Relaxed structures: Ba3Mg4La

In Ba3Mg4La, one La atom in 4 was replaced by Ca, Y or Zr. All runs used one cell of 32 atoms, in which the atoms and the lattice relaxed.

Ba3Mg4La (P4/mmm), relaxed in vdW-DF3-opt2 (Quantum ESPRESSO):
{"group": "P4/mmm", "cell": {"a": 4.167, "c": 17.103}, "sites": [["Ba", "1a", 0, 0, 0], ["Ba", "2g", 0, 0, 0.2631], ["La", "1b", 0, 0, 0.5], ["Mg", "2h", 0.5, 0.5, 0.1311], ["Mg", "2h", 0.5, 0.5, 0.3968]]}

Ba3Mg4La (P4/mmm), relaxed in r2SCAN+D3(BJ)-ATM (our DFT code):
{"group": "P4/mmm", "cell": {"a": 4.215, "c": 17.191}, "sites": [["Ba", "1a", 0, 0, 0], ["Ba", "2g", 0, 0, 0.2638], ["La", "1b", 0, 0, 0.5], ["Mg", "2h", 0.5, 0.5, 0.1304], ["Mg", "2h", 0.5, 0.5, 0.3993]]}

Ba3Mg4La (P4/mmm), relaxed in HSE06 (our DFT code):
{"group": "P4/mmm", "cell": {"a": 4.254, "c": 17.274}, "sites": [["Ba", "1a", 0, 0, 0], ["Ba", "2g", 0, 0, 0.264], ["La", "1b", 0, 0, 0.5], ["Mg", "2h", 0.5, 0.5, 0.1299], ["Mg", "2h", 0.5, 0.5, 0.4002]]}

Ca substituting for La in Ba3Mg4La (P4/mmm), 1 in 4, relaxed in r2SCAN (our DFT code):
{"group": "I4/mmm", "cell": {"a": 8.495, "c": 34.676}, "sites": [["Ba", "4d", 0, 0.5, 0.25], ["Ba", "4e", 0, 0, 0.1188], ["Ba", "4e", 0, 0, 0.2482], ["Ba", "4e", 0, 0, 0.3835], ["Ba", "8g", 0, 0.5, 0.1184], ["Ca", "2a", 0, 0, 0], ["La", "2b", 0, 0, 0.5], ["La", "4c", 0, 0.5, 0], ["Mg", "16m", 0.2456, 0.2456, 0.3151], ["Mg", "16m", 0.2486, 0.2486, 0.0501]]}

Ca substituting for La in Ba3Mg4La (P4/mmm), 1 in 4, relaxed in PBEsol (our DFT code):
{"group": "I4/mmm", "cell": {"a": 8.304, "c": 34.054}, "sites": [["Ba", "4d", 0, 0.5, 0.25], ["Ba", "4e", 0, 0, 0.1183], ["Ba", "4e", 0, 0, 0.2498], ["Ba", "4e", 0, 0, 0.382], ["Ba", "8g", 0, 0.5, 0.1187], ["Ca", "2a", 0, 0, 0], ["La", "2b", 0, 0, 0.5], ["La", "4c", 0, 0.5, 0], ["Mg", "16m", 0.2497, 0.2497, 0.3152], ["Mg", "16m", 0.25, 0.25, 0.4486]]}

Ca substituting for La in Ba3Mg4La (P4/mmm), 1 in 4, relaxed in r2SCAN+D3(BJ)-ATM (our DFT code):
{"group": "I4/mmm", "cell": {"a": 8.427, "c": 34.473}, "sites": [["Ba", "4d", 0, 0.5, 0.25], ["Ba", "4e", 0, 0, 0.1191], ["Ba", "4e", 0, 0, 0.2477], ["Ba", "4e", 0, 0, 0.3838], ["Ba", "8g", 0, 0.5, 0.1185], ["Ca", "2a", 0, 0, 0], ["La", "2b", 0, 0, 0.5], ["La", "4c", 0, 0.5, 0], ["Mg", "16m", 0.2442, 0.2442, 0.3151], ["Mg", "16m", 0.2479, 0.2479, 0.0504]]}

Ca substituting for La in Ba3Mg4La (P4/mmm), 1 in 4, relaxed in HSE06 (our DFT code):
{"group": "I4/mmm", "cell": {"a": 8.508, "c": 34.701}, "sites": [["Ba", "4d", 0, 0.5, 0.25], ["Ba", "4e", 0, 0, 0.1182], ["Ba", "4e", 0, 0, 0.2488], ["Ba", "4e", 0, 0, 0.3827], ["Ba", "8g", 0, 0.5, 0.1185], ["Ca", "2a", 0, 0, 0], ["La", "2b", 0, 0, 0.5], ["La", "4c", 0, 0.5, 0], ["Mg", "16m", 0.2474, 0.2474, 0.315], ["Mg", "16m", 0.2491, 0.2491, 0.4497]]}

Y substituting for La in Ba3Mg4La (P4/mmm), 1 in 4, relaxed in r2SCAN (our DFT code):
{"group": "I4/mmm", "cell": {"a": 8.352, "c": 35.331}, "sites": [["Ba", "4d", 0, 0.5, 0.25], ["Ba", "4e", 0, 0, 0.1214], ["Ba", "4e", 0, 0, 0.2371], ["Ba", "4e", 0, 0, 0.3915], ["Ba", "8g", 0, 0.5, 0.1179], ["La", "2b", 0, 0, 0.5], ["La", "4c", 0, 0.5, 0], ["Mg", "16m", 0.2157, 0.2157, 0.3153], ["Mg", "16m", 0.238, 0.238, 0.049], ["Y", "2a", 0, 0, 0]]}

Y substituting for La in Ba3Mg4La (P4/mmm), 1 in 4, relaxed in PBEsol (our DFT code):
{"group": "I4/mmm", "cell": {"a": 8.165, "c": 34.644}, "sites": [["Ba", "4d", 0, 0.5, 0.25], ["Ba", "4e", 0, 0, 0.1224], ["Ba", "4e", 0, 0, 0.239], ["Ba", "4e", 0, 0, 0.3903], ["Ba", "8g", 0, 0.5, 0.1182], ["La", "2b", 0, 0, 0.5], ["La", "4c", 0, 0.5, 0], ["Mg", "16m", 0.2219, 0.2219, 0.3157], ["Mg", "16m", 0.2387, 0.2387, 0.0506], ["Y", "2a", 0, 0, 0]]}

Y substituting for La in Ba3Mg4La (P4/mmm), 1 in 4, relaxed in r2SCAN+D3(BJ)-ATM (our DFT code):
{"group": "I4/mmm", "cell": {"a": 8.279, "c": 35.173}, "sites": [["Ba", "4d", 0, 0.5, 0.25], ["Ba", "4e", 0, 0, 0.1221], ["Ba", "4e", 0, 0, 0.2365], ["Ba", "4e", 0, 0, 0.3919], ["Ba", "8g", 0, 0.5, 0.118], ["La", "2b", 0, 0, 0.5], ["La", "4c", 0, 0.5, 0], ["Mg", "16m", 0.2141, 0.2141, 0.3153], ["Mg", "16m", 0.2373, 0.2373, 0.0494], ["Y", "2a", 0, 0, 0]]}

Y substituting for La in Ba3Mg4La (P4/mmm), 1 in 4, relaxed in HSE06 (our DFT code):
{"group": "I4/mmm", "cell": {"a": 8.41, "c": 34.973}, "sites": [["Ba", "4d", 0, 0.5, 0.25], ["Ba", "4e", 0, 0, 0.12], ["Ba", "4e", 0, 0, 0.2415], ["Ba", "4e", 0, 0, 0.3885], ["Ba", "8g", 0, 0.5, 0.1178], ["La", "2b", 0, 0, 0.5], ["La", "4c", 0, 0.5, 0], ["Mg", "16m", 0.2284, 0.2284, 0.3153], ["Mg", "16m", 0.2408, 0.2408, 0.049], ["Y", "2a", 0, 0, 0]]}

Zr substituting for La in Ba3Mg4La (P4/mmm), 1 in 4, relaxed in r2SCAN (our DFT code):
{"group": "I4/mmm", "cell": {"a": 8.209, "c": 35.87}, "sites": [["Ba", "4d", 0, 0.5, 0.25], ["Ba", "4e", 0, 0, 0.1233], ["Ba", "4e", 0, 0, 0.2357], ["Ba", "4e", 0, 0, 0.3957], ["Ba", "8g", 0, 0.5, 0.1172], ["La", "2b", 0, 0, 0.5], ["La", "4c", 0, 0.5, 0], ["Mg", "16m", 0.2095, 0.2095, 0.3163], ["Mg", "16m", 0.2237, 0.2237, 0.0478], ["Zr", "2a", 0, 0, 0]]}

Zr substituting for La in Ba3Mg4La (P4/mmm), 1 in 4, relaxed in PBEsol (our DFT code):
{"group": "I4/mmm", "cell": {"a": 8.025, "c": 35.192}, "sites": [["Ba", "4d", 0, 0.5, 0.25], ["Ba", "4e", 0, 0, 0.1246], ["Ba", "4e", 0, 0, 0.237], ["Ba", "4e", 0, 0, 0.3948], ["Ba", "8g", 0, 0.5, 0.1176], ["La", "2b", 0, 0, 0.5], ["La", "4c", 0, 0.5, 0], ["Mg", "16m", 0.2149, 0.2149, 0.3164], ["Mg", "16m", 0.2249, 0.2249, 0.0494], ["Zr", "2a", 0, 0, 0]]}

Zr substituting for La in Ba3Mg4La (P4/mmm), 1 in 4, relaxed in vdW-DF3-opt2 (Quantum ESPRESSO):
{"group": "I4/mmm", "cell": {"a": 8.075, "c": 35.288}, "sites": [["Ba", "4d", 0, 0.5, 0.25], ["Ba", "4e", 0, 0, 0.1243], ["Ba", "4e", 0, 0, 0.2374], ["Ba", "4e", 0, 0, 0.3945], ["Ba", "8g", 0, 0.5, 0.1176], ["La", "2b", 0, 0, 0.5], ["La", "4c", 0, 0.5, 0], ["Mg", "16m", 0.2165, 0.2165, 0.3165], ["Mg", "16m", 0.2252, 0.2252, 0.0494], ["Zr", "2a", 0, 0, 0]]}

Zr substituting for La in Ba3Mg4La (P4/mmm), 1 in 4, relaxed in r2SCAN+D3(BJ)-ATM (our DFT code):
{"group": "I4/mmm", "cell": {"a": 8.141, "c": 35.678}, "sites": [["Ba", "4d", 0, 0.5, 0.25], ["Ba", "4e", 0, 0, 0.124], ["Ba", "4e", 0, 0, 0.2356], ["Ba", "4e", 0, 0, 0.3958], ["Ba", "8g", 0, 0.5, 0.1173], ["La", "2b", 0, 0, 0.5], ["La", "4c", 0, 0.5, 0], ["Mg", "16m", 0.2097, 0.2097, 0.3163], ["Mg", "16m", 0.2235, 0.2235, 0.0482], ["Zr", "2a", 0, 0, 0]]}

Zr substituting for La in Ba3Mg4La (P4/mmm), 1 in 4, relaxed in HSE06 (our DFT code):
{"group": "I4/mmm", "cell": {"a": 8.245, "c": 35.705}, "sites": [["Ba", "4d", 0, 0.5, 0.25], ["Ba", "4e", 0, 0, 0.1222], ["Ba", "4e", 0, 0, 0.2372], ["Ba", "4e", 0, 0, 0.3939], ["Ba", "8g", 0, 0.5, 0.1175], ["La", "2b", 0, 0, 0.5], ["La", "4c", 0, 0.5, 0], ["Mg", "16m", 0.2154, 0.2154, 0.316], ["Mg", "16m", 0.2255, 0.2255, 0.0476], ["Zr", "2a", 0, 0, 0]]}
